Relaxed structures: Mg3Y3Au2Cu

Biaxial strain was applied to Mg3Y3Au2Cu in the (11-20) plane. Positive strain is tensile. Indices refer to the conventional cell of the ordered crystal (P-62m). The atoms and the rest of the lattice relaxed, so that the only stress is the imposed one.

Mg3Y3Au2Cu (P-62m), relaxed in PBEsol (VASP):
{"group": "P-62m", "cell": {"a": 7.517, "c": 3.971}, "sites": [["Au", "2d", "1/3", "2/3", 0.5], ["Cu", "1a", 0, 0, 0], ["Mg", "3g", 0, 0.759, 0.5], ["Y", "3f", 0, 0.411, 0]]}

Mg3Y3Au2Cu (P-62m), -2.4% biaxial strain in the (11-20) plane, relaxed in r2SCAN (VASP):
{"group": "Amm2", "cell": {"a": 3.91, "b": 12.823, "c": 7.788}, "sites": [["Au", "4e", 0.5, 0.1672, 0.4984], ["Cu", "2a", 0, 0, 0.002], ["Mg", "2b", 0.5, 0, 0.2406], ["Mg", "4e", 0.5, 0.1194, 0.8813], ["Y", "2a", 0, 0, 0.5893], ["Y", "4d", 0, 0.2062, 0.2044]]}

Mg3Y3Au2Cu (P-62m), -2.4% biaxial strain in the (11-20) plane, relaxed in PBEsol (VASP):
{"group": "Amm2", "cell": {"a": 3.876, "b": 12.707, "c": 7.723}, "sites": [["Au", "4e", 0.5, 0.1671, 0.499], ["Cu", "2a", 0, 0, 0.0024], ["Mg", "2b", 0.5, 0, 0.2427], ["Mg", "4e", 0.5, 0.1204, 0.8795], ["Y", "2a", 0, 0, 0.5903], ["Y", "4d", 0, 0.2057, 0.2038]]}

Mg3Y3Au2Cu (P-62m), -1.2% biaxial strain in the (11-20) plane, relaxed in r2SCAN (VASP):
{"group": "Amm2", "cell": {"a": 3.958, "b": 12.98, "c": 7.684}, "sites": [["Au", "4e", 0.5, 0.167, 0.4995], ["Cu", "2a", 0, 0, 0.0006], ["Mg", "2b", 0.5, 0, 0.2395], ["Mg", "4e", 0.5, 0.1195, 0.8808], ["Y", "2a", 0, 0, 0.5885], ["Y", "4d", 0, 0.2059, 0.2053]]}

Mg3Y3Au2Cu (P-62m), -1.2% biaxial strain in the (11-20) plane, relaxed in PBEsol (VASP):
{"group": "Amm2", "cell": {"a": 3.923, "b": 12.863, "c": 7.616}, "sites": [["Au", "4e", 0.5, 0.1669, 0.4998], ["Cu", "2a", 0, 0, 0.0009], ["Mg", "2b", 0.5, 0, 0.2416], ["Mg", "4e", 0.5, 0.1204, 0.8795], ["Y", "2a", 0, 0, 0.5892], ["Y", "4d", 0, 0.2055, 0.2049]]}

Mg3Y3Au2Cu (P-62m), +1.2% biaxial strain in the (11-20) plane, relaxed in r2SCAN (VASP):
{"group": "Amm2", "cell": {"a": 4.055, "b": 13.296, "c": 7.489}, "sites": [["Au", "4e", 0.5, 0.1664, 0.5001], ["Cu", "2a", 0, 0, 0.0001], ["Mg", "2b", 0.5, 0, 0.7611], ["Mg", "4e", 0.5, 0.1196, 0.1198], ["Y", "2a", 0, 0, 0.4116], ["Y", "4d", 0, 0.206, 0.7938]]}

Mg3Y3Au2Cu (P-62m), +1.2% biaxial strain in the (11-20) plane, relaxed in PBEsol (VASP):
{"group": "Amm2", "cell": {"a": 4.019, "b": 13.176, "c": 7.421}, "sites": [["Au", "4e", 0.5, 0.1664, 0.5003], ["Cu", "2a", 0, 0, 0.0004], ["Mg", "2b", 0.5, 0, 0.7592], ["Mg", "4e", 0.5, 0.1205, 0.1205], ["Y", "2a", 0, 0, 0.411], ["Y", "4d", 0, 0.2057, 0.794]]}

Mg3Y3Au2Cu (P-62m), +2.4% biaxial strain in the (11-20) plane, relaxed in r2SCAN (VASP):
{"group": "Amm2", "cell": {"a": 4.103, "b": 13.453, "c": 7.389}, "sites": [["Au", "4e", 0.5, 0.1662, 0.5006], ["Cu", "2a", 0, 0, 0.9997], ["Mg", "2b", 0.5, 0, 0.7608], ["Mg", "4e", 0.5, 0.1196, 0.12], ["Y", "2a", 0, 0, 0.4113], ["Y", "4d", 0, 0.2062, 0.7935]]}

Mg3Y3Au2Cu (P-62m), +2.4% biaxial strain in the (11-20) plane, relaxed in PBEsol (VASP):
{"group": "Amm2", "cell": {"a": 4.066, "b": 13.332, "c": 7.324}, "sites": [["Au", "4e", 0.5, 0.1663, 0.5009], ["Cu", "2a", 0, 0, 0.0001], ["Mg", "2b", 0.5, 0, 0.7591], ["Mg", "4e", 0.5, 0.1205, 0.1204], ["Y", "2a", 0, 0, 0.4109], ["Y", "4d", 0, 0.206, 0.7936]]}

Mg3Y3Au2Cu (P-62m), +2.4% biaxial strain in the (11-20) plane, other dimensions held, relaxed in r2SCAN (VASP):
{"group": "Amm2", "cell": {"a": 4.103, "b": 13.453, "c": 7.585}, "sites": [["Au", "4e", 0.5, 0.1664, 0.5], ["Cu", "2a", 0, 0, 0.0004], ["Mg", "2b", 0.5, 0, 0.7614], ["Mg", "4e", 0.5, 0.1194, 0.1197], ["Y", "2a", 0, 0, 0.4123], ["Y", "4d", 0, 0.2064, 0.7932]]}

Mg3Y3Au2Cu (P-62m), +2.4% biaxial strain in the (11-20) plane, other dimensions held, relaxed in PBEsol (VASP):
{"group": "Amm2", "cell": {"a": 4.066, "b": 13.332, "c": 7.517}, "sites": [["Au", "4e", 0.5, 0.1665, 0.5002], ["Cu", "2a", 0, 0, 0.0006], ["Mg", "2b", 0.5, 0, 0.7595], ["Mg", "4e", 0.5, 0.1204, 0.1205], ["Y", "2a", 0, 0, 0.4117], ["Y", "4d", 0, 0.206, 0.7934]]}
